Crystal record: Al4Si4AsP3 (Cm)

Al4Si4AsP3 was built from AlSiP (P3m1) by replacing 25% of the P by As in an ordered pattern.

Our DFT code relaxed the cell in r2SCAN, with our DFT code's soft PAW datasets, plane waves to 500 eV, Gaussian smearing of 0.02 eV. That geometry also served for G0W0@r2SCAN (VASP). A copy was also relaxed with PBEsol (our DFT code).

Computing times, on virtual CPUs of a shared Intel Xeon server
Method | k-points | One run
r2SCAN (our DFT code) | 6×6×6 | 2.4 min on 2 CPUs
PBEsol (our DFT code) | 6×6×6 | 2.8 min on 1 CPU
r2SCAN+D3(BJ) (our DFT code) | 6×6×6 | 3 min on 1 CPU
HSE06 (VASP) | 3×3×3 | not given
DD-RSH-CAM (VASP) | 3×3×3 | not given
G0W0@r2SCAN (VASP) | 4×2×4 | not given
evGW0@r2SCAN (VASP) | 4×2×4 | not given
One run is the wall time to compute the 12-atom cell from scratch, at fixed geometry with those k-points, plus any analysis of its bands, orbitals and charges, which differs between methods. One run of DD-RSH-CAM (VASP) leaves out the run for its permittivity.

The G0W0@r2SCAN gap is rough, as its basis and k-mesh aren't fully converged. The formation energy's elemental references include orthorhombic P.

The crystal is monoclinic (Cm). Its primitive cell in POSCAR format:
Al4Si4AsP3
1.0
-3.8873 0 0
0 6.7267 0.0013
1.9436 -3.3652 -9.5915
Al Si As P
4 4 1 3
Direct
0.0011 0.9941 0.0022
0.5018 0.5089 0.0037
0.8306 0.1646 0.6613
0.3332 0.6658 0.6664
0.6306 0.6319 0.2611
0.1304 0.1291 0.2609
0.1712 0.8372 0.3424
0.6701 0.3373 0.3402
0.9569 0.2898 0.9137
0.4564 0.7903 0.9128
0.2905 0.956 0.5809
0.79 0.4578 0.58

Method | Band gap (eV) | Formation energy (eV/atom) | Volume per atom (Å³) | Mean static permittivity
r2SCAN | 1.32 | −0.417 | 20.90 | 10.5
G0W0@r2SCAN | 1.74 | n/a | n/a | n/a
PBEsol | 0.92 | −0.307 | 20.80 | n/a

In r2SCAN the gap is indirect; the valence edge is mainly Si p and P p; the conduction edge is mainly Al p and Si p. The self-consistent evGW0@r2SCAN in the program VASP gives a band gap of 1.68 eV. RPA@r2SCAN in the program VASP has no result, as it didn't converge within the allowed steps.

At 0 K, r2SCAN finds no imaginary vibration at the zone centre.